Relaxed structures: Li2SiO3

Biaxial strain was applied to Li2SiO3 in the (001) plane. Positive strain is tensile. The atoms and the rest of the lattice relaxed, so that the only stress is the imposed one.

Li2SiO3 (Cmc21), relaxed in rev-vdW-DF2 (CP2K):
{"group": "Cmc2_1", "cell": {"a": 9.432, "b": 5.407, "c": 4.688}, "sites": [["Li", "8b", 0.1731, 0.3425, 0.4971], ["O", "4a", 0, 0.1171, 0.6415], ["O", "8b", 0.1454, 0.31, 0.0806], ["Si", "4a", 0, 0.1726, 0.9984]]}

Li2SiO3 (Cmc21), -1.2% biaxial strain in the (001) plane, relaxed in r2SCAN (VASP):
{"group": "Cmc2_1", "cell": {"a": 9.247, "b": 5.294, "c": 4.69}, "sites": [["Li", "8b", 0.1732, 0.3409, 0.4924], ["O", "4a", 0, 0.1176, 0.6452], ["O", "8b", 0.1465, 0.3121, 0.0836], ["Si", "4a", 0, 0.173, 0.9982]]}

Li2SiO3 (Cmc21), -1.2% biaxial strain in the (001) plane, relaxed in PBEsol (VASP):
{"group": "Cmc2_1", "cell": {"a": 9.279, "b": 5.318, "c": 4.703}, "sites": [["Li", "8b", 0.1732, 0.3418, 0.4929], ["O", "4a", 0, 0.1188, 0.6438], ["O", "8b", 0.1469, 0.3119, 0.0836], ["Si", "4a", 0, 0.1727, 0.9984]]}

Li2SiO3 (Cmc21), -1.2% biaxial strain in the (001) plane, relaxed in rev-vdW-DF2 (CP2K):
{"group": "Cmc2_1", "cell": {"a": 9.318, "b": 5.343, "c": 4.726}, "sites": [["Li", "8b", 0.173, 0.3416, 0.4936], ["O", "4a", 0, 0.1186, 0.6438], ["O", "8b", 0.1466, 0.3116, 0.0829], ["Si", "4a", 0, 0.1731, 0.9985]]}

Li2SiO3 (Cmc21), -2.4% biaxial strain in the (001) plane, relaxed in r2SCAN (VASP):
{"group": "Cmc2_1", "cell": {"a": 9.135, "b": 5.229, "c": 4.721}, "sites": [["Li", "8b", 0.1725, 0.3399, 0.4904], ["O", "4a", 0, 0.1196, 0.6463], ["O", "8b", 0.1477, 0.3135, 0.0851], ["Si", "4a", 0, 0.1734, 0.9978]]}

Li2SiO3 (Cmc21), -2.4% biaxial strain in the (001) plane, relaxed in PBEsol (VASP):
{"group": "Cmc2_1", "cell": {"a": 9.166, "b": 5.253, "c": 4.74}, "sites": [["Li", "8b", 0.1725, 0.3404, 0.49], ["O", "4a", 0, 0.1205, 0.6459], ["O", "8b", 0.1481, 0.3134, 0.0855], ["Si", "4a", 0, 0.1732, 0.9983]]}

Li2SiO3 (Cmc21), -2.4% biaxial strain in the (001) plane, relaxed in rev-vdW-DF2 (CP2K):
{"group": "Cmc2_1", "cell": {"a": 9.205, "b": 5.278, "c": 4.759}, "sites": [["Li", "8b", 0.1724, 0.3402, 0.4907], ["O", "4a", 0, 0.1203, 0.6455], ["O", "8b", 0.1478, 0.3132, 0.0849], ["Si", "4a", 0, 0.1737, 0.9983]]}

Li2SiO3 (Cmc21), -3.6% biaxial strain in the (001) plane, relaxed in r2SCAN (VASP):
{"group": "Cmc2_1", "cell": {"a": 9.022, "b": 5.165, "c": 4.76}, "sites": [["Li", "8b", 0.1719, 0.3403, 0.4866], ["O", "4a", 0, 0.122, 0.6487], ["O", "8b", 0.1489, 0.3142, 0.0876], ["Si", "4a", 0, 0.1731, 0.9981]]}

Li2SiO3 (Cmc21), -3.6% biaxial strain in the (001) plane, relaxed in PBEsol (VASP):
{"group": "Cmc2_1", "cell": {"a": 9.053, "b": 5.189, "c": 4.776}, "sites": [["Li", "8b", 0.1718, 0.3388, 0.4871], ["O", "4a", 0, 0.1222, 0.648], ["O", "8b", 0.1493, 0.3151, 0.0873], ["Si", "4a", 0, 0.1736, 0.9983]]}

Li2SiO3 (Cmc21), -3.6% biaxial strain in the (001) plane, relaxed in rev-vdW-DF2 (CP2K):
{"group": "Cmc2_1", "cell": {"a": 9.092, "b": 5.213, "c": 4.792}, "sites": [["Li", "8b", 0.1718, 0.3389, 0.4879], ["O", "4a", 0, 0.1223, 0.6472], ["O", "8b", 0.149, 0.3147, 0.087], ["Si", "4a", 0, 0.1741, 0.9982]]}

Li2SiO3 (Cmc21), -3.6% biaxial strain in the (001) plane, other dimensions held, relaxed in r2SCAN (VASP):
{"group": "Cmc2_1", "cell": {"a": 9.022, "b": 5.165, "c": 4.643}, "sites": [["Li", "8b", 0.1721, 0.3385, 0.4925], ["O", "4a", 0, 0.1234, 0.6402], ["O", "8b", 0.1489, 0.3151, 0.0868], ["Si", "4a", 0, 0.1749, 0.9964]]}

Li2SiO3 (Cmc21), -3.6% biaxial strain in the (001) plane, other dimensions held, relaxed in PBEsol (VASP):
{"group": "Cmc2_1", "cell": {"a": 9.053, "b": 5.189, "c": 4.666}, "sites": [["Li", "8b", 0.172, 0.3387, 0.4922], ["O", "4a", 0, 0.124, 0.64], ["O", "8b", 0.1494, 0.3153, 0.0869], ["Si", "4a", 0, 0.1748, 0.9969]]}

Li2SiO3 (Cmc21), -3.6% biaxial strain in the (001) plane, other dimensions held, relaxed in rev-vdW-DF2 (CP2K):
{"group": "Cmc2_1", "cell": {"a": 9.092, "b": 5.213, "c": 4.691}, "sites": [["Li", "8b", 0.172, 0.3388, 0.4923], ["O", "4a", 0, 0.1237, 0.6405], ["O", "8b", 0.149, 0.315, 0.0865], ["Si", "4a", 0, 0.1751, 0.9972]]}
